Relaxed structures: CaIrO3

In CaIrO3, every Ir atom was replaced by Ru or Pt. Each began in the structure of CaIrO3, and the atoms and the lattice relaxed within its symmetry.

CaPtO3 (Cmcm), relaxed in PBEsol:
{"group": "Cmcm", "cell": {"a": 3.14, "b": 9.819, "c": 7.319}, "sites": [["Ca", "4c", 0, 0.2507, 0.25], ["O", "4c", 0, 0.4159, 0.75], ["O", "8f", 0, 0.1282, 0.5464], ["Pt", "4b", 0, 0.5, 0]]}
